Crystal record: Pb2ZrGeO6 (Amm2)

This crystal was modelled from Mg2ZrTiO6 (Pmm2; itself made from PbTiO3 by substitution) by replacing Ti by Ge, then replacing Mg by Pb, then rearranging the Ge and Zr atoms into a pattern of space group Amm2.

Method
The geometry is from PBE+D3(BJ) (GPAW, 800 eV cutoff) under symmetry constraints. Single-point runs followed with the hybrid HSEsol (VASP).

Computing times, on virtual CPUs of a shared server
Method | k-points | One run
PBE+D3(BJ) (GPAW) | 4×4×3 | 7.8 min on 8 CPUs
LAK (VASP) | 4×4×3 | not given
HSEsol (VASP) | 2×2×2 | not given
One run is the wall time to compute the 20-atom cell from scratch, at fixed geometry with those k-points, plus any analysis of its bands, orbitals and charges, which differs between methods.

A machine-learned potential finds that this structure, once disturbed, distorts and gains at least 28 meV per atom. Spin-orbit coupling is left out of the properties listed below, though the crystal holds Pb.

Properties
Band gap (eV): PBE+D3(BJ) gives 2.11, HSEsol gives 3.17
Formation energy (eV/atom): PBE+D3(BJ) gives −1.972
Volume per atom (Å³): PBE+D3(BJ) gives 13.74
Harmonic-mean electron mass (m_e): PBE+D3(BJ) gives 0.427

In PBE+D3(BJ) the valence edge is mainly O p and Pb s.

Stability
At 0 K, the machine-learned potential SevenNet-0+D3(BJ) finds it unstable, with imaginary vibration at the zone centre (down to 111i cm⁻¹). In PBE+D3(BJ) another ordering, of space group I4mm, lies 43 meV/atom lower.

Structure
The crystal is orthorhombic (Amm2). Its 20-atom cell in POSCAR format:
Pb2ZrGeO6
1.0
-3.8379 0 -4.489
3.8379 0 -4.489
0 -7.9774 0
O Pb Ge Zr
12 4 2 2
Direct
0.5061 0.0061 0.25
0.9819 0.4819 0.25
0.7221 0.7668 0
0.2668 0.2221 0
0.7575 0.2575 0
0.2413 0.7413 0
0.5061 0.0061 0.75
0.9819 0.4819 0.75
0.7221 0.7668 0.5
0.2668 0.2221 0.5
0.7575 0.2575 0.5
0.2413 0.7413 0.5
0.5444 0.5841 0.25
0.0841 0.0444 0.25
0.5444 0.5841 0.75
0.0841 0.0444 0.75
0.5594 0.0594 0.5
0.5594 0.0594 0
0.0266 0.5266 0.5
0.0266 0.5266 0